Crystal record: TiSn2S4Se2 (Cm)

The starting structure is that of SnS2 (P-3m1), with 1/3 of the Sn replaced by Ti and 1/3 of the S replaced by Se in one ordered arrangement.

Method
Structure relaxed by PBE+D3(BJ) in the program VASP. Relaxed separately: the machine-learned potential SevenNet-0+D3(BJ).

Computing times, on virtual CPUs of a shared server
Method | k-points | One run
PBE+D3(BJ) (VASP) | 7×7×3 | 4.5 min on 1 CPU
r2SCAN+rVV10 (VASP) | 7×7×3 | 6.2 min on 2 CPUs
HSE06 (VASP) | 4×4×2 | 6.5 min on 12 CPUs
SevenNet-0+D3(BJ) | n/a | under 1 s on 1 CPU
One run is the wall time to compute the 9-atom cell from scratch, at fixed geometry with those k-points, plus any analysis of its bands, orbitals and charges, which differs between methods.

The formation energy's elemental references include the S8 molecule.

Properties
Property | Method and value
Formation energy (eV/atom) | PBE+D3(BJ) gives −0.694, SevenNet-0+D3(BJ) gives −0.781
Bulk modulus (GPa) | SevenNet-0+D3(BJ) gives 33

Stability
At 0 K, SevenNet-0+D3(BJ) finds no imaginary vibration in a supercell of 36 atoms.

Structure
The crystal is monoclinic (Cm). Its primitive cell in extended XYZ format, in Å:
9
Lattice="0 -3.64 0 -6.5671 1.82 -0.131 2.334 0 -8.3798" pbc="T T T"
S -1.767 -1.82 -0.364
S -2.359 0 -8.239
S -3.124 0 -3.028
S -1.061 -1.82 -5.23
Ti -1.58 -1.82 -2.727
Se 0.36 0 -2.722
Se -4.724 -1.82 -5.945
Sn -6.475 -1.82 -0.24
Sn -2.769 0 -5.68

Ti has 4 S at 2.37 to 2.56 and 2 Se at 2.66 Å; Sn has 4 S at 2.54 to 2.68 and 2 Se at 2.63 to 2.74 Å.